Monoclinic InAl2P2Sb from first principles

The starting structure is that of AlP (F-43m), with 1/3 of the Al replaced by In and 1/3 of the P replaced by Sb in one ordered arrangement.

Structure relaxed by r2SCAN in the program VASP. Also run on that structure: the hybrid HSE06 (VASP).

Computing times, on virtual CPUs of a shared Intel Xeon server
Method | k-points | One run
r2SCAN (VASP) | 7×7×5 | 5.6 min on 1 CPU
TASK (VASP) | 7×7×5 | 23 min on 1 CPU
B1WC (VASP) | 4×4×3 | 3.9 min on 4 CPUs
HSE06 (VASP) | 4×4×3 | 5.1 min on 4 CPUs
One run is the wall time to compute the 6-atom cell from scratch, at fixed geometry with those k-points, plus any analysis of its bands, orbitals and charges, which differs between methods.

Spin-orbit coupling is left out of the properties listed below, though the crystal holds Sb. The formation energy's elemental references include orthorhombic P. For the thermal conductivity, force constants were fitted to randomly displaced supercells, with k-meshes of their own, for the phonons' Boltzmann equation with three-phonon, four-phonon and isotope scattering. The crystal is perfect, ordered and at its 0 K volume, and conduction and scattering by electrons are left out. With r2SCAN or PBEsol, half of about 90 measured crystals came within a fifth and nine in ten within a factor of 2, not counting the softest and most anharmonic, for which no value is given. Where no program gave Born charges under r2SCAN, PBEsol's were used, which in eleven tests changed a value by up to 4%. A random alloy can conduct several times less than an ordered one, and tens of times less if its masses differ widely. A learned potential lacks long-range dipole forces, and is typically 10 to 25% from DFT.

Method | Band gap (eV) | Formation energy (eV/atom) | Volume per atom (Å³) | Mean lattice thermal conductivity at 300 K (W/(m K))
r2SCAN | 1.36 | −0.454 | 24.81 | 22.4
HSE06 | 1.70 | n/a | n/a | n/a

In r2SCAN the gap is nearly direct; the valence edge is mainly Sb p and P p. PBEsol in the program VASP disagrees on the formation energy, giving −0.296 eV/atom. The machine-learned potential PET-OMAD-S disagrees on the formation energy, giving −0.298 eV/atom.

At 0 K, r2SCAN finds no imaginary vibration at the zone centre.

The crystal is monoclinic, Cm (No. 8), with a = 13.595 Å, b = 4.129 Å, c = 5.849 Å, β = 114.9°. Its sites are Al 2a (0.0011, 0, 0.965), 2a (0.6771, 0, 0.696); P 2a (0.1617, 0, 0.897), 2a (0.8314, 0, 0.607); In 2a (0.3208, 0, 0.338); Sb 2a (0.5079, 0, 0.248).